Relaxed structures: InGa2Al2N5

One point defect at a time was put into InGa2Al2N5: N vacancy (site 3 of 5); Ga vacancy (site 2 of 2); Cu interstitial. The perfect cell has 30 atoms. Its lattice was held, and the atoms relaxed.

InGa2Al2N5 (R3m), relaxed in PBEsol (VASP):
{"group": "R3m", "cell": {"a": 3.208, "c": 39.667}, "sites": [["Al", "3a", 0, 0, 0.5964], ["Al", "3a", 0, 0, 0.8016], ["Ga", "3a", 0, 0, 0.1991], ["Ga", "3a", 0, 0, 0.4042], ["In", "3a", 0, 0, 0.0001], ["N", "3a", 0, 0, 0.0546], ["N", "3a", 0, 0, 0.2483], ["N", "3a", 0, 0, 0.4535], ["N", "3a", 0, 0, 0.6433], ["N", "3a", 0, 0, 0.849]]}

A neutral N vacancy (site 3 of 5) in InGa2Al2N5 (R3m), 30-atom cell, spin-polarized, relaxed in PBEsol (VASP):
29
Lattice="0 5.5566 0 4.8121 -2.7783 0 -1.604 -0.9261 -13.2222" pbc="T T T"
In -1.604 -0.926 -13.219
N 3.208 -1.848 -12.28
N 1.6 0.924 -12.281
N 0.003 3.702 -12.28
Al 3.208 -1.852 -10.42
Al 1.604 0.926 -10.421
Al 0 3.705 -10.42
N -0.009 -0.005 -9.831
N 3.208 0.01 -9.833
N 1.613 2.773 -9.833
Ga -0.03 -0.017 -7.88
Ga 3.207 0.036 -7.882
Ga 1.635 2.759 -7.882
N 1.604 -0.927 -7.24
N -0.001 1.853 -7.24
Al 1.604 -0.926 -5.365
Al 0 1.852 -5.365
Al 3.209 1.853 -5.371
N 3.208 -1.859 -4.792
N 1.61 0.93 -4.793
N -0.006 3.708 -4.792
Ga 3.209 -1.858 -2.814
Ga 1.608 0.929 -2.814
Ga -0.005 3.708 -2.814
N 0.003 0.002 -2.174
N 3.208 -0.004 -2.179
N 1.601 2.78 -2.179
In 3.208 -0.001 -0.006
In 1.604 2.779 -0.006

A neutral Ga vacancy (site 2 of 2) in InGa2Al2N5 (R3m), 30-atom cell, spin-polarized, relaxed in PBEsol (VASP):
29
Lattice="0 5.5566 0 4.8121 -2.7783 0 -1.604 -0.9261 -13.2222" pbc="T T T"
N 3.205 -1.854 -12.279
N 1.605 0.93 -12.279
N 0.004 3.703 -12.279
Al 3.207 -1.853 -10.413
Al 1.604 0.927 -10.412
Al 0.001 3.704 -10.412
N 0 0 -9.843
N 3.208 0 -9.843
N 1.604 2.778 -9.84
Ga -0.005 0.003 -7.886
Ga 3.208 -0.006 -7.886
Ga 1.609 2.781 -7.884
N 1.6 -0.923 -7.242
N 3.208 1.847 -7.242
N 0.004 1.854 -7.242
Al 1.598 -0.923 -5.342
Al 3.208 1.846 -5.342
Al 0.006 1.856 -5.342
N 3.208 -1.852 -4.963
N 1.604 0.926 -4.787
N 0 3.704 -4.787
Ga 1.604 0.925 -2.856
Ga -0.001 3.705 -2.856
N 0.197 -0.114 -2.095
N 3.208 0.228 -2.095
N 1.402 2.661 -2.093
In 4.807 -2.775 -0.023
In 3.209 -0.006 -0.023
In 1.611 2.782 -0.022

A neutral Cu interstitial in InGa2Al2N5 (R3m), 30-atom cell, relaxed in PBEsol (VASP):
31
Lattice="0 5.5566 0 4.8121 -2.7783 0 -1.604 -0.9261 -13.2222" pbc="T T T"
N 3.312 -1.852 -12.28
N 1.653 0.833 -12.285
N -0.005 3.704 -12.285
Cu 1.652 2.746 -11.806
Al 3.345 -1.833 -10.389
Al 1.654 0.795 -10.392
Al -0.037 3.724 -10.392
N 0.051 -0.031 -9.808
N 3.259 -0.03 -9.808
N 1.655 2.748 -9.81
Ga 0.053 -0.03 -7.868
Ga 3.26 -0.029 -7.868
Ga 1.656 2.748 -7.882
N 1.657 -0.958 -7.266
N 0.053 1.823 -7.267
N 3.259 1.824 -7.266
Al 1.659 -0.957 -5.393
Al 0.053 1.823 -5.393
Al 3.26 1.825 -5.393
N 3.262 -1.881 -4.853
N 1.657 0.896 -4.862
N 0.052 3.676 -4.862
Ga 3.263 -1.88 -2.905
Ga 1.658 0.897 -2.92
Ga 0.054 3.676 -2.92
N 0.056 -0.029 -2.31
N 3.262 -0.027 -2.31
N 1.658 2.749 -2.314
In 0.1 -0.06 -0.178
In 3.258 0.027 -0.178
In 1.6 2.716 -0.18
